Relaxed structures: Co3Ni2Si10

In Co3Ni2Si10, every Ni atom was replaced by Pd, Ir or Pt. Each began in the structure of Co3Ni2Si10, and the atoms and the lattice relaxed within its symmetry.

Co3Pd2Si10 (C2/m), held on the lattice of Co3Ni2Si10, relaxed in PBEsol:
{"group": "C2/m", "cell": {"a": 6.528, "b": 3.766, "c": 15.544, "beta": 98.18}, "sites": [["Co", "2d", 0, 0.5, 0.5], ["Co", "4i", 0.1985, 0.5, 0.0957], ["Pd", "4i", 0.0991, 0, 0.2974], ["Si", "4i", 0.0458, 0, 0.1372], ["Si", "4i", 0.0474, 0.5, 0.6426], ["Si", "4i", 0.1505, 0.5, 0.9507], ["Si", "4i", 0.1519, 0, 0.4562], ["Si", "4i", 0.2454, 0.5, 0.2369]]}
